Relaxed structures: Pb6S5Se

In Pb6S5Se, every Pb atom was replaced by Mg, Ge, Cd or Sn. Each began in the structure of Pb6S5Se, and the atoms and the lattice relaxed within its symmetry.

Pb6S5Se (P-3m1), relaxed in r2SCAN+SOC:
{"group": "P-3m1", "cell": {"a": 4.238, "c": 20.773}, "sites": [["Pb", "2c", 0, 0, 0.247], ["Pb", "2d", "1/3", "2/3", 0.4115], ["Pb", "2d", "1/3", "2/3", 0.9177], ["S", "1a", 0, 0, 0], ["S", "2d", "1/3", "2/3", 0.1647], ["S", "2d", "1/3", "2/3", 0.6707], ["Se", "1b", 0, 0, 0.5]]}

Pb6S5Se (P-3m1), relaxed in HSE06:
{"group": "P-3m1", "cell": {"a": 4.243, "c": 20.799}, "sites": [["Pb", "2c", 0, 0, 0.2471], ["Pb", "2d", "1/3", "2/3", 0.4116], ["Pb", "2d", "1/3", "2/3", 0.9176], ["S", "1a", 0, 0, 0], ["S", "2d", "1/3", "2/3", 0.1648], ["S", "2d", "1/3", "2/3", 0.6705], ["Se", "1b", 0, 0, 0.5]]}

Mg6S5Se (P-3m1), relaxed in PBEsol:
{"group": "P-3m1", "cell": {"a": 3.696, "c": 18.11}, "sites": [["Mg", "2c", 0, 0, 0.2466], ["Mg", "2d", "1/3", "2/3", 0.411], ["Mg", "2d", "1/3", "2/3", 0.9178], ["S", "1a", 0, 0, 0], ["S", "2d", "1/3", "2/3", 0.1644], ["S", "2d", "1/3", "2/3", 0.6711], ["Se", "1b", 0, 0, 0.5]]}

Mg6S5Se (P-3m1), relaxed in r2SCAN+SOC:
{"group": "P-3m1", "cell": {"a": 3.711, "c": 18.183}, "sites": [["Mg", "2c", 0, 0, 0.2467], ["Mg", "2d", "1/3", "2/3", 0.4112], ["Mg", "2d", "1/3", "2/3", 0.9178], ["S", "1a", 0, 0, 0], ["S", "2d", "1/3", "2/3", 0.1645], ["S", "2d", "1/3", "2/3", 0.671], ["Se", "1b", 0, 0, 0.5]]}

Mg6S5Se (P-3m1), relaxed in HSE06:
{"group": "P-3m1", "cell": {"a": 3.705, "c": 18.154}, "sites": [["Mg", "2c", 0, 0, 0.2466], ["Mg", "2d", "1/3", "2/3", 0.4111], ["Mg", "2d", "1/3", "2/3", 0.9178], ["S", "1a", 0, 0, 0], ["S", "2d", "1/3", "2/3", 0.1644], ["S", "2d", "1/3", "2/3", 0.6711], ["Se", "1b", 0, 0, 0.5]]}

Ge6S5Se (P-3m1), unstable to distortion according to a learned potential, relaxed in r2SCAN:
{"group": "P-3m1", "cell": {"a": 3.842, "c": 18.817}, "sites": [["Ge", "2c", 0, 0, 0.2467], ["Ge", "2d", "1/3", "2/3", 0.4111], ["Ge", "2d", "1/3", "2/3", 0.9177], ["S", "1a", 0, 0, 0], ["S", "2d", "1/3", "2/3", 0.1645], ["S", "2d", "1/3", "2/3", 0.6712], ["Se", "1b", 0, 0, 0.5]]}

Ge6S5Se (P-3m1), unstable to distortion according to a learned potential, relaxed in r2SCAN+SOC:
{"group": "P-3m1", "cell": {"a": 3.842, "c": 18.815}, "sites": [["Ge", "2c", 0, 0, 0.2467], ["Ge", "2d", "1/3", "2/3", 0.4111], ["Ge", "2d", "1/3", "2/3", 0.9177], ["S", "1a", 0, 0, 0], ["S", "2d", "1/3", "2/3", 0.1645], ["S", "2d", "1/3", "2/3", 0.6712], ["Se", "1b", 0, 0, 0.5]]}

Ge6S5Se (P-3m1), unstable to distortion according to a learned potential, relaxed in HSE06:
{"group": "P-3m1", "cell": {"a": 3.843, "c": 18.825}, "sites": [["Ge", "2c", 0, 0, 0.2468], ["Ge", "2d", "1/3", "2/3", 0.4111], ["Ge", "2d", "1/3", "2/3", 0.9177], ["S", "1a", 0, 0, 0], ["S", "2d", "1/3", "2/3", 0.1646], ["S", "2d", "1/3", "2/3", 0.6711], ["Se", "1b", 0, 0, 0.5]]}

Cd6S5Se (P-3m1), relaxed in r2SCAN:
{"group": "P-3m1", "cell": {"a": 3.884, "c": 19.027}, "sites": [["Cd", "2c", 0, 0, 0.2467], ["Cd", "2d", "1/3", "2/3", 0.4113], ["Cd", "2d", "1/3", "2/3", 0.9178], ["S", "1a", 0, 0, 0], ["S", "2d", "1/3", "2/3", 0.1645], ["S", "2d", "1/3", "2/3", 0.6711], ["Se", "1b", 0, 0, 0.5]]}

Cd6S5Se (P-3m1), relaxed in r2SCAN+SOC:
{"group": "P-3m1", "cell": {"a": 3.883, "c": 19.025}, "sites": [["Cd", "2c", 0, 0, 0.2467], ["Cd", "2d", "1/3", "2/3", 0.4113], ["Cd", "2d", "1/3", "2/3", 0.9178], ["S", "1a", 0, 0, 0], ["S", "2d", "1/3", "2/3", 0.1645], ["S", "2d", "1/3", "2/3", 0.6711], ["Se", "1b", 0, 0, 0.5]]}

Cd6S5Se (P-3m1), relaxed in HSE06:
{"group": "P-3m1", "cell": {"a": 3.884, "c": 19.028}, "sites": [["Cd", "2c", 0, 0, 0.2467], ["Cd", "2d", "1/3", "2/3", 0.4113], ["Cd", "2d", "1/3", "2/3", 0.9178], ["S", "1a", 0, 0, 0], ["S", "2d", "1/3", "2/3", 0.1645], ["S", "2d", "1/3", "2/3", 0.6711], ["Se", "1b", 0, 0, 0.5]]}

Sn6S5Se (P-3m1), unstable to distortion according to a learned potential, relaxed in r2SCAN:
{"group": "P-3m1", "cell": {"a": 4.129, "c": 20.237}, "sites": [["S", "1a", 0, 0, 0], ["S", "2d", "1/3", "2/3", 0.1645], ["S", "2d", "1/3", "2/3", 0.6711], ["Se", "1b", 0, 0, 0.5], ["Sn", "2c", 0, 0, 0.2468], ["Sn", "2d", "1/3", "2/3", 0.4112], ["Sn", "2d", "1/3", "2/3", 0.9177]]}

Sn6S5Se (P-3m1), unstable to distortion according to a learned potential, relaxed in r2SCAN+SOC:
{"group": "P-3m1", "cell": {"a": 4.127, "c": 20.228}, "sites": [["S", "1a", 0, 0, 0], ["S", "2d", "1/3", "2/3", 0.1645], ["S", "2d", "1/3", "2/3", 0.6712], ["Se", "1b", 0, 0, 0.5], ["Sn", "2c", 0, 0, 0.2468], ["Sn", "2d", "1/3", "2/3", 0.4112], ["Sn", "2d", "1/3", "2/3", 0.9177]]}

Sn6S5Se (P-3m1), unstable to distortion according to a learned potential, relaxed in HSE06:
{"group": "P-3m1", "cell": {"a": 4.128, "c": 20.236}, "sites": [["S", "1a", 0, 0, 0], ["S", "2d", "1/3", "2/3", 0.1646], ["S", "2d", "1/3", "2/3", 0.671], ["Se", "1b", 0, 0, 0.5], ["Sn", "2c", 0, 0, 0.2469], ["Sn", "2d", "1/3", "2/3", 0.4112], ["Sn", "2d", "1/3", "2/3", 0.9177]]}

Sn6S5Se (P-3m1), held on the lattice of Pb6S5Se, relaxed in r2SCAN:
{"group": "P-3m1", "cell": {"a": 4.248, "c": 20.818}, "sites": [["S", "1a", 0, 0, 0], ["S", "2d", "1/3", "2/3", 0.1647], ["S", "2d", "1/3", "2/3", 0.6708], ["Se", "1b", 0, 0, 0.5], ["Sn", "2c", 0, 0, 0.247], ["Sn", "2d", "1/3", "2/3", 0.4115], ["Sn", "2d", "1/3", "2/3", 0.9177]]}

Sn6S5Se (P-3m1), held on the lattice of Pb6S5Se, relaxed in r2SCAN+SOC:
{"group": "P-3m1", "cell": {"a": 4.238, "c": 20.773}, "sites": [["S", "1a", 0, 0, 0], ["S", "2d", "1/3", "2/3", 0.1647], ["S", "2d", "1/3", "2/3", 0.6708], ["Se", "1b", 0, 0, 0.5], ["Sn", "2c", 0, 0, 0.247], ["Sn", "2d", "1/3", "2/3", 0.4115], ["Sn", "2d", "1/3", "2/3", 0.9177]]}

Sn6S5Se (P-3m1), held on the lattice of Pb6S5Se, relaxed in HSE06:
{"group": "P-3m1", "cell": {"a": 4.243, "c": 20.798}, "sites": [["S", "1a", 0, 0, 0], ["S", "2d", "1/3", "2/3", 0.1648], ["S", "2d", "1/3", "2/3", 0.6706], ["Se", "1b", 0, 0, 0.5], ["Sn", "2c", 0, 0, 0.2471], ["Sn", "2d", "1/3", "2/3", 0.4115], ["Sn", "2d", "1/3", "2/3", 0.9176]]}
